Relaxed structures: GeAs2Te4

In GeAs2Te4, one Te atom in 16 (3-fold site) was replaced by Sc, Rh or Re. All runs used one cell of 28 atoms, in which the atoms and the lattice relaxed.

Sc substituting for Te (3-fold site) in GeAs2Te4 (R-3m), 1 in 16, relaxed in r2SCAN+rVV10:
{"group": "R3m", "cell": {"a": 8.145, "c": 39.699}, "sites": [["As", "3a", 0, 0, 0.0861], ["As", "3a", 0, 0, 0.9267], ["As", "9b", 0.1725, 0.345, 0.4041], ["As", "9b", 0.1795, 0.3589, 0.268], ["Ge", "3a", 0, 0, 0.5057], ["Ge", "9b", 0.1696, 0.3392, 0.8348], ["Sc", "3a", 0, 0, 0.6503], ["Te", "3a", 0, 0, 0.2057], ["Te", "3a", 0, 0, 0.3632], ["Te", "3a", 0, 0, 0.7814], ["Te", "9b", 0.0067, 0.5034, 0.363], ["Te", "9b", 0.168, 0.336, 0.5411], ["Te", "9b", 0.1687, 0.3373, 0.1179], ["Te", "9b", 0.1703, 0.3405, 0.9648]]}

Sc substituting for Te (3-fold site) in GeAs2Te4 (R-3m), 1 in 16, relaxed in rVV10:
{"group": "R3m", "cell": {"a": 8.346, "c": 40.363}, "sites": [["As", "3a", 0, 0, 0.4154], ["As", "3a", 0, 0, 0.5715], ["As", "9b", 0.0113, 0.5056, 0.43], ["As", "9b", 0.0272, 0.5136, 0.565], ["Ge", "3a", 0, 0, 0.9939], ["Ge", "9b", 0.006, 0.503, 0.9975], ["Sc", "3a", 0, 0, 0.8495], ["Te", "3a", 0, 0, 0.1372], ["Te", "3a", 0, 0, 0.2931], ["Te", "3a", 0, 0, 0.7193], ["Te", "9b", 0.0013, 0.5006, 0.2914], ["Te", "9b", 0.0036, 0.5018, 0.7168], ["Te", "9b", 0.0073, 0.5037, 0.868], ["Te", "9b", 0.1704, 0.3409, 0.4713]]}

Rh substituting for Te (3-fold site) in GeAs2Te4 (R-3m), 1 in 16, relaxed in r2SCAN+rVV10:
{"group": "R3m", "cell": {"a": 8.161, "c": 38.517}, "sites": [["As", "3a", 0, 0, 0.0844], ["As", "3a", 0, 0, 0.9299], ["As", "9b", 0.1739, 0.3478, 0.402], ["As", "9b", 0.1957, 0.3914, 0.2714], ["Ge", "3a", 0, 0, 0.506], ["Ge", "9b", 0.171, 0.3419, 0.8356], ["Rh", "3a", 0, 0, 0.645], ["Te", "3a", 0, 0, 0.2089], ["Te", "3a", 0, 0, 0.3619], ["Te", "3a", 0, 0, 0.7817], ["Te", "9b", 0.0003, 0.5002, 0.2097], ["Te", "9b", 0.0273, 0.5136, 0.3579], ["Te", "9b", 0.1668, 0.3336, 0.1178], ["Te", "9b", 0.1689, 0.3379, 0.9663]]}

Rh substituting for Te (3-fold site) in GeAs2Te4 (R-3m), 1 in 16, relaxed in rVV10:
{"group": "R3m", "cell": {"a": 8.377, "c": 39.207}, "sites": [["As", "3a", 0, 0, 0.4312], ["As", "3a", 0, 0, 0.583], ["As", "9b", 0.1739, 0.3479, 0.9017], ["As", "9b", 0.1964, 0.3927, 0.7714], ["Ge", "3a", 0, 0, 0.0058], ["Ge", "9b", 0.1718, 0.3436, 0.3364], ["Rh", "3a", 0, 0, 0.1444], ["Te", "3a", 0, 0, 0.2814], ["Te", "3a", 0, 0, 0.71], ["Te", "3a", 0, 0, 0.862], ["Te", "9b", 0.0019, 0.501, 0.2834], ["Te", "9b", 0.0024, 0.5012, 0.7101], ["Te", "9b", 0.0279, 0.5139, 0.8579], ["Te", "9b", 0.1687, 0.3374, 0.4665]]}

Re substituting for Te (3-fold site) in GeAs2Te4 (R-3m), 1 in 16, relaxed in r2SCAN+rVV10:
{"group": "R3m", "cell": {"a": 8.213, "c": 38.432}, "sites": [["As", "3a", 0, 0, 0.4167], ["As", "3a", 0, 0, 0.5685], ["As", "9b", 0.0085, 0.5043, 0.4307], ["As", "9b", 0.0658, 0.5329, 0.5593], ["Ge", "3a", 0, 0, 0.9951], ["Ge", "9b", 0.0051, 0.5026, 0.9988], ["Re", "3a", 0, 0, 0.8548], ["Te", "3a", 0, 0, 0.1379], ["Te", "3a", 0, 0, 0.2925], ["Te", "3a", 0, 0, 0.7173], ["Te", "9b", 0.0003, 0.5002, 0.2925], ["Te", "9b", 0.1669, 0.3337, 0.1997], ["Te", "9b", 0.1678, 0.3356, 0.0497], ["Te", "9b", 0.1806, 0.3613, 0.475]]}

Re substituting for Te (3-fold site) in GeAs2Te4 (R-3m), 1 in 16, relaxed in rVV10:
{"group": "R3m", "cell": {"a": 8.429, "c": 39.187}, "sites": [["As", "3a", 0, 0, 0.0819], ["As", "3a", 0, 0, 0.9318], ["As", "9b", 0.1702, 0.3405, 0.4025], ["As", "9b", 0.2004, 0.4008, 0.2743], ["Ge", "3a", 0, 0, 0.5048], ["Ge", "9b", 0.1694, 0.3388, 0.8357], ["Re", "3a", 0, 0, 0.6453], ["Te", "3a", 0, 0, 0.2087], ["Te", "3a", 0, 0, 0.3618], ["Te", "3a", 0, 0, 0.7818], ["Te", "9b", 0.0013, 0.5007, 0.208], ["Te", "9b", 0.0021, 0.501, 0.6337], ["Te", "9b", 0.0035, 0.5017, 0.7822], ["Te", "9b", 0.0282, 0.5141, 0.3582]]}
